Relaxed structures: Nb3W5

In Nb3W5, every Nb atom was replaced by Ti or Mo. Each began in the structure of Nb3W5, and the atoms and the lattice relaxed within its symmetry.

Nb3W5 (C2), relaxed in PBEsol:
{"group": "C2", "cell": {"a": 5.526, "b": 9.033, "c": 5.528, "beta": 109.54}, "sites": [["Nb", "2a", 0, 0.002, 0], ["Nb", "4c", 0.2496, 0.249, 0.7491], ["W", "2a", 0, 0.4973, 0], ["W", "2b", 0, 0.5027, 0.5], ["W", "2b", 0, 0.9973, 0.5], ["W", "4c", 0.2494, 0.7513, 0.7485]]}

Ti3W5 (C2), relaxed in PBEsol:
{"group": "C2", "cell": {"a": 5.442, "b": 8.94, "c": 5.444, "beta": 109.43}, "sites": [["Ti", "2a", 0, 0.0069, 0], ["Ti", "4c", 0.2459, 0.2467, 0.7493], ["W", "2a", 0, 0.494, 0], ["W", "2b", 0, 0.5062, 0.5], ["W", "2b", 0, 0.9922, 0.5], ["W", "4c", 0.2482, 0.7536, 0.7492]]}

Mo3W5 (C2), relaxed in PBEsol:
{"group": "C2", "cell": {"a": 5.444, "b": 8.902, "c": 5.445, "beta": 109.43}, "sites": [["Mo", "2a", 0, 0.0002, 0], ["Mo", "4c", 0.2496, 0.7499, 0.2501], ["W", "2a", 0, 0.5001, 0], ["W", "2b", 0, 0.0001, 0.5], ["W", "2b", 0, 0.4998, 0.5], ["W", "4c", 0.2496, 0.25, 0.2499]]}

Mo3W5 (C2), held on the lattice of Nb3W5, relaxed in r2SCAN:
{"group": "C2", "cell": {"a": 5.555, "b": 9.1, "c": 5.561, "beta": 109.54}, "sites": [["Mo", "2a", 0, 0.0003, 0], ["Mo", "4c", 0.2496, 0.7499, 0.2503], ["W", "2a", 0, 0.4999, 0], ["W", "2b", 0, 0.5, 0.5], ["W", "2b", 0, 0.9999, 0.5], ["W", "4c", 0.2496, 0.25, 0.2502]]}

Mo3W5 (C2), held on the lattice of Nb3W5, relaxed in PBEsol:
{"group": "C2", "cell": {"a": 5.526, "b": 9.033, "c": 5.528, "beta": 109.54}, "sites": [["Mo", "2a", 0, 0.0004, 0], ["Mo", "4c", 0.2497, 0.7498, 0.2502], ["W", "2a", 0, 0.4999, 0], ["W", "2b", 0, 0.5, 0.5], ["W", "2b", 0, 0.9999, 0.5], ["W", "4c", 0.2496, 0.2501, 0.2501]]}
